Relaxed structures: TiNi3Si8

In TiNi3Si8, one Si atom in 24 (site 2 of 4) was replaced by Al, As or Sb. All runs used one cell of 36 atoms, in which the atoms and the lattice relaxed.

TiNi3Si8 (C2/m), relaxed in r2SCAN:
{"group": "C2/m", "cell": {"a": 6.445, "b": 3.727, "c": 13.969, "beta": 98.87}, "sites": [["Ni", "2a", 0, 0, 0], ["Ni", "4i", 0.2427, 0.5, 0.2284], ["Si", "4i", 0.0564, 0, 0.1691], ["Si", "4i", 0.0663, 0.5, 0.6981], ["Si", "4i", 0.187, 0.5, 0.0615], ["Si", "4i", 0.202, 0, 0.6059], ["Ti", "2d", 0, 0.5, 0.5]]}

TiNi3Si8 (C2/m), relaxed in PBEsol:
{"group": "C2/m", "cell": {"a": 6.436, "b": 3.716, "c": 13.979, "beta": 98.85}, "sites": [["Ni", "2a", 0, 0, 0], ["Ni", "4i", 0.2431, 0.5, 0.2296], ["Si", "4i", 0.0565, 0, 0.1696], ["Si", "4i", 0.0658, 0.5, 0.6971], ["Si", "4i", 0.1874, 0.5, 0.0621], ["Si", "4i", 0.2016, 0, 0.6045], ["Ti", "2d", 0, 0.5, 0.5]]}

TiNi3Si8 (C2/m), relaxed in HSE06:
{"group": "C2/m", "cell": {"a": 6.422, "b": 3.718, "c": 13.941, "beta": 98.86}, "sites": [["Ni", "2a", 0, 0, 0], ["Ni", "4i", 0.2428, 0.5, 0.2289], ["Si", "4i", 0.0566, 0, 0.1694], ["Si", "4i", 0.0662, 0.5, 0.6976], ["Si", "4i", 0.1871, 0.5, 0.062], ["Si", "4i", 0.2017, 0, 0.605], ["Ti", "2d", 0, 0.5, 0.5]]}

Al substituting for Si (site 2 of 4) in TiNi3Si8 (C2/m), 1 in 24, relaxed in r2SCAN:
36
Lattice="-5.5925 3.2299 -0.001 5.5915 3.2283 0.002 -1.8677 -1.0783 -13.8153" pbc="T T T"
Ni 3.724 2.15 -13.776
Ni -3.732 2.151 -13.805
Ni -0.004 2.151 -13.804
Si -0.002 -0.001 -12.968
Si -1.868 3.225 -12.967
Si 1.858 3.228 -12.966
Si -3.732 2.151 -11.48
Si -0.004 2.151 -11.479
Si 3.725 2.15 -11.468
Ni 0 0 -10.658
Ni -1.868 3.224 -10.657
Ni 1.857 3.229 -10.656
Si -1.866 1.074 -9.66
Si 1.863 1.076 -9.659
Si -0.004 4.305 -9.659
Si 0 0 -8.375
Si -1.866 3.227 -8.375
Si 1.86 3.229 -8.374
Ti -1.859 1.07 -6.918
Ti 1.856 1.072 -6.917
Ti -0.003 4.313 -6.917
Si -3.712 2.142 -5.437
Si 3.707 2.14 -5.435
Si -0.002 2.173 -5.436
Si -1.84 1.061 -4.153
Si 1.837 1.061 -4.152
Si -0.002 4.335 -4.151
Ni -3.673 2.121 -3.172
Ni 3.671 2.12 -3.169
Ni -0.001 2.217 -3.171
Al -0.001 0 -2.366
Si -1.865 3.229 -2.32
Si 1.863 3.229 -2.319
Si -3.729 2.153 -0.853
Si -0.001 2.152 -0.852
Si 3.727 2.152 -0.851

Al substituting for Si (site 2 of 4) in TiNi3Si8 (C2/m), 1 in 24, relaxed in PBEsol:
36
Lattice="-5.5814 3.2225 -0.0007 5.5814 3.2224 0.0014 -1.8631 -1.0757 -13.8068" pbc="T T T"
Ni -3.723 2.147 -13.796
Ni -0.003 2.147 -13.796
Ni 3.718 2.147 -13.769
Si 0 0 -12.955
Si -1.863 3.218 -12.953
Si 1.856 3.222 -12.953
Si -3.723 2.147 -11.463
Si -0.002 2.147 -11.462
Si 3.719 2.147 -11.452
Ni 0.001 0 -10.641
Ni -1.863 3.218 -10.638
Ni 1.855 3.223 -10.637
Si -1.862 1.072 -9.641
Si 1.86 1.074 -9.64
Si -0.003 4.297 -9.64
Si 0 0 -8.351
Si -1.862 3.22 -8.348
Si 1.858 3.222 -8.347
Ti -1.853 1.067 -6.913
Ti 1.851 1.069 -6.913
Ti -0.003 4.307 -6.912
Si -3.703 2.136 -5.455
Si 3.699 2.136 -5.453
Si -0.001 2.17 -5.454
Si -1.834 1.058 -4.165
Si 1.833 1.058 -4.164
Si -0.001 4.327 -4.164
Ni -3.665 2.116 -3.183
Ni 3.665 2.116 -3.181
Ni 0 2.213 -3.182
Al -0.001 0 -2.372
Si -1.86 3.222 -2.326
Si 1.86 3.223 -2.326
Si -3.721 2.149 -0.857
Si 0 2.148 -0.856
Si 3.721 2.148 -0.855

Al substituting for Si (site 2 of 4) in TiNi3Si8 (C2/m), 1 in 24, relaxed in HSE06:
36
Lattice="-5.5749 3.2209 -0.0011 5.5729 3.2175 0.0023 -1.8618 -1.0749 -13.7965" pbc="T T T"
Ni -3.721 2.145 -13.784
Ni -0.005 2.144 -13.782
Ni 3.711 2.142 -13.759
Si -0.002 -0.001 -12.945
Si -1.863 3.215 -12.943
Si 1.851 3.218 -12.942
Si -3.721 2.145 -11.46
Si -0.005 2.144 -11.459
Si 3.712 2.143 -11.449
Ni 0 0 -10.636
Ni -1.863 3.214 -10.635
Ni 1.85 3.218 -10.634
Si -1.86 1.071 -9.643
Si 1.856 1.072 -9.641
Si -0.005 4.292 -9.642
Si -0.001 0 -8.354
Si -1.861 3.217 -8.353
Si 1.853 3.218 -8.352
Ti -1.852 1.067 -6.909
Ti 1.849 1.067 -6.909
Ti -0.004 4.301 -6.908
Si -3.699 2.135 -5.439
Si 3.694 2.133 -5.437
Si -0.003 2.167 -5.438
Si -1.833 1.057 -4.156
Si 1.83 1.056 -4.155
Si -0.003 4.322 -4.155
Ni -3.661 2.115 -3.175
Ni 3.658 2.112 -3.172
Ni -0.001 2.211 -3.174
Al 0 0 -2.366
Si -1.859 3.22 -2.317
Si 1.857 3.219 -2.316
Si -3.716 2.146 -0.856
Si -0.001 2.147 -0.855
Si 3.713 2.144 -0.854

As substituting for Si (site 2 of 4) in TiNi3Si8 (C2/m), 1 in 24, relaxed in r2SCAN:
36
Lattice="-5.6047 3.2375 -0.0003 5.6032 3.235 0.0006 -1.8689 -1.079 -13.9083" pbc="T T T"
Ni -3.738 2.158 -13.88
Ni -0.002 2.156 -13.879
Ni 3.734 2.156 -13.846
Si -0.001 -0.001 -13.027
Si -1.87 3.236 -13.029
Si 1.866 3.235 -13.029
Si -3.737 2.158 -11.545
Si -0.001 2.157 -11.545
Si 3.735 2.156 -11.536
Ni 0.001 0.001 -10.719
Ni -1.869 3.235 -10.722
Ni 1.865 3.237 -10.722
Si -1.869 1.079 -9.712
Si 1.869 1.079 -9.712
Si -0.002 4.315 -9.711
Si 0 0 -8.431
Si -1.869 3.236 -8.439
Si 1.867 3.236 -8.438
Ti -1.87 1.081 -6.981
Ti 1.868 1.079 -6.98
Ti -0.001 4.312 -6.98
Si -0.001 2.143 -5.494
Si -3.749 2.165 -5.495
Si 3.747 2.164 -5.494
Si -1.888 1.09 -4.262
Si 1.886 1.089 -4.262
Si -0.002 4.293 -4.262
Ni -3.684 2.128 -3.203
Ni 3.682 2.126 -3.203
Ni -0.001 2.218 -3.203
As 0 0 -2.348
Si -1.869 3.237 -2.331
Si 1.867 3.236 -2.33
Si -3.701 2.137 -0.818
Si 3.699 2.136 -0.818
Si -0.001 2.199 -0.818

As substituting for Si (site 2 of 4) in TiNi3Si8 (C2/m), 1 in 24, relaxed in PBEsol:
36
Lattice="-5.5913 3.227 -0.0004 5.5923 3.2287 0.0008 -1.8657 -1.0771 -13.8988" pbc="T T T"
Ni -3.729 2.151 -13.872
Ni -0.001 2.151 -13.871
Ni 3.727 2.152 -13.84
Si -0.001 -0.001 -13.013
Si -1.865 3.226 -13.015
Si 1.863 3.227 -13.014
Si -3.728 2.151 -11.531
Si 0 2.151 -11.53
Si 3.728 2.152 -11.523
Ni 0 0 -10.699
Ni -1.864 3.226 -10.702
Ni 1.863 3.228 -10.701
Si -1.865 1.075 -9.69
Si 1.864 1.076 -9.691
Si 0 4.303 -9.69
Si -0.001 -0.001 -8.405
Si -1.864 3.228 -8.411
Si 1.865 3.228 -8.411
Ti -1.866 1.078 -6.971
Ti 1.863 1.075 -6.971
Ti 0.001 4.301 -6.971
Si -0.001 2.14 -5.512
Si -3.738 2.156 -5.512
Si 3.736 2.157 -5.512
Si -1.879 1.084 -4.264
Si 1.878 1.084 -4.264
Si 0 4.286 -4.264
Ni -3.677 2.122 -3.215
Ni 3.676 2.123 -3.216
Ni 0 2.211 -3.215
As -0.001 0 -2.361
Si -1.864 3.227 -2.34
Si 1.864 3.228 -2.339
Si -3.695 2.132 -0.827
Si 3.695 2.133 -0.827
Si 0 2.19 -0.826

As substituting for Si (site 2 of 4) in TiNi3Si8 (C2/m), 1 in 24, relaxed in HSE06:
36
Lattice="-5.5881 3.23 -0.0006 5.5849 3.2244 0.0012 -1.8639 -1.0761 -13.8891" pbc="T T T"
Ni -0.004 2.149 -13.858
Ni -3.729 2.152 -13.859
Ni 3.72 2.148 -13.823
Si -0.001 -0.001 -13.003
Si -1.866 3.226 -13.005
Si 1.858 3.226 -13.004
Si 3.722 2.149 -11.514
Si -3.727 2.153 -11.527
Si -0.003 2.15 -11.526
Ni 0.001 0 -10.696
Ni -1.865 3.225 -10.7
Ni 1.858 3.227 -10.699
Si -1.863 1.076 -9.694
Si 1.862 1.075 -9.695
Si -0.003 4.303 -9.693
Si -0.001 0 -8.408
Si -1.865 3.227 -8.417
Si 1.859 3.226 -8.417
Ti -1.865 1.078 -6.972
Ti 1.861 1.075 -6.972
Ti -0.002 4.3 -6.971
Si -0.002 2.139 -5.499
Si -3.736 2.159 -5.499
Si 3.732 2.155 -5.498
Si -1.878 1.084 -4.258
Si 1.874 1.082 -4.258
Si -0.004 4.286 -4.258
Ni -3.67 2.12 -3.209
Ni 3.666 2.116 -3.208
Ni -0.002 2.216 -3.208
As 0 0 -2.348
Si -1.864 3.228 -2.329
Si 1.86 3.226 -2.328
Si -3.693 2.133 -0.824
Si 3.688 2.129 -0.823
Si -0.002 2.19 -0.823

Sb substituting for Si (site 2 of 4) in TiNi3Si8 (C2/m), 1 in 24, relaxed in r2SCAN:
36
Lattice="-5.6331 3.2532 0.0001 5.6324 3.2518 -0.0002 -1.8771 -1.0837 -13.9876" pbc="T T T"
Ni -3.756 2.169 -13.935
Ni 0 2.168 -13.935
Ni 3.755 2.168 -13.89
Si -0.003 -0.002 -13.071
Si -1.878 3.256 -13.071
Si 1.88 3.251 -13.071
Si -3.755 2.169 -11.591
Si 0 2.168 -11.591
Si 3.755 2.168 -11.573
Ni 0.003 0.002 -10.769
Ni -1.878 3.25 -10.77
Ni 1.875 3.254 -10.77
Si -1.877 1.084 -9.76
Si 1.879 1.085 -9.76
Si -0.001 4.337 -9.76
Si 0.001 0 -8.483
Si -1.878 3.253 -8.485
Si 1.877 3.253 -8.485
Ti -1.871 1.082 -7.037
Ti 1.871 1.08 -7.036
Ti 0 4.343 -7.037
Si -3.758 2.171 -5.553
Si 0 2.165 -5.553
Si 3.758 2.17 -5.552
Si -1.895 1.095 -4.356
Si 1.895 1.094 -4.356
Si 0 4.317 -4.356
Ni -3.641 2.103 -3.246
Ni 3.642 2.103 -3.246
Ni 0 2.3 -3.246
Sb 0.001 0 -2.395
Si -1.878 3.253 -2.323
Si 1.878 3.252 -2.323
Si -3.684 2.127 -0.793
Si 3.683 2.126 -0.793
Si -0.001 2.251 -0.793

Sb substituting for Si (site 2 of 4) in TiNi3Si8 (C2/m), 1 in 24, relaxed in PBEsol:
36
Lattice="-5.619 3.2421 -0.0003 5.6207 3.2451 0.0006 -1.8746 -1.0823 -13.9864" pbc="T T T"
Ni -3.747 2.161 -13.934
Ni -0.001 2.162 -13.934
Ni 3.746 2.163 -13.887
Si -0.004 -0.003 -13.064
Si -1.874 3.246 -13.064
Si 1.876 3.242 -13.063
Si -3.747 2.161 -11.583
Si 0 2.162 -11.583
Si 3.747 2.163 -11.565
Ni 0.001 0.001 -10.754
Ni -1.873 3.24 -10.755
Ni 1.871 3.245 -10.755
Si -1.874 1.08 -9.746
Si 1.873 1.082 -9.746
Si 0 4.324 -9.746
Si -0.001 0 -8.463
Si -1.873 3.244 -8.464
Si 1.874 3.244 -8.464
Ti -1.868 1.079 -7.034
Ti 1.865 1.076 -7.033
Ti 0.002 4.331 -7.033
Si -3.749 2.162 -5.575
Si 0 2.16 -5.574
Si 3.747 2.164 -5.575
Si -1.887 1.088 -4.361
Si 1.887 1.089 -4.36
Si 0.001 4.309 -4.361
Ni -3.633 2.097 -3.264
Ni 3.635 2.099 -3.265
Ni 0.001 2.292 -3.264
Sb 0 0 -2.4
Si -1.873 3.243 -2.335
Si 1.874 3.244 -2.334
Si -3.676 2.121 -0.798
Si 3.677 2.123 -0.797
Si 0.001 2.244 -0.797

Sb substituting for Si (site 2 of 4) in TiNi3Si8 (C2/m), 1 in 24, relaxed in HSE06:
36
Lattice="-5.6154 3.2429 0.0004 5.6147 3.2416 -0.0008 -1.87 -1.0796 -13.979" pbc="T T T"
Ni -3.744 2.162 -13.923
Ni 0 2.161 -13.923
Ni 3.744 2.161 -13.884
Si -0.003 -0.002 -13.054
Si -1.871 3.247 -13.054
Si 1.875 3.24 -13.055
Si -3.743 2.163 -11.58
Si 0.001 2.162 -11.581
Si 3.745 2.162 -11.563
Ni 0.004 0.002 -10.753
Ni -1.871 3.241 -10.755
Ni 1.87 3.244 -10.755
Si -1.871 1.081 -9.748
Si 1.873 1.082 -9.748
Si 0 4.324 -9.748
Si 0.001 0.001 -8.467
Si -1.871 3.243 -8.471
Si 1.872 3.243 -8.472
Ti -1.866 1.08 -7.034
Ti 1.866 1.077 -7.034
Ti 0.002 4.329 -7.035
Si -3.746 2.165 -5.562
Si 0.001 2.158 -5.562
Si 3.747 2.164 -5.562
Si -1.886 1.091 -4.359
Si 1.887 1.089 -4.359
Si 0.001 4.306 -4.359
Ni -3.628 2.096 -3.256
Ni 3.63 2.096 -3.257
Ni 0.001 2.295 -3.257
Sb 0.002 0.001 -2.396
Si -1.871 3.243 -2.321
Si 1.872 3.243 -2.321
Si -3.672 2.119 -0.797
Si 3.671 2.119 -0.798
Si -0.002 2.244 -0.798
